Relaxed structures: AlSb

The crystal structure of AlSb was changed from Pa-3 to rocksalt, Cmcm or wurtzite. The composition was held, and the atoms and the lattice relaxed within each structure's symmetry.

AlSb (Pa-3), relaxed in LDA (GPAW):
{"group": "Pa-3", "cell": {"a": 7.438}, "sites": [["Al", "8c", 0.156, 0.656, 0.844], ["Sb", "8c", 0.1405, 0.1405, 0.1405]]}

AlSb (Pa-3), relaxed in WC (SIESTA):
{"group": "Pa-3", "cell": {"a": 7.549}, "sites": [["Al", "8c", 0.1554, 0.6554, 0.8446], ["Sb", "8c", 0.141, 0.141, 0.141]]}
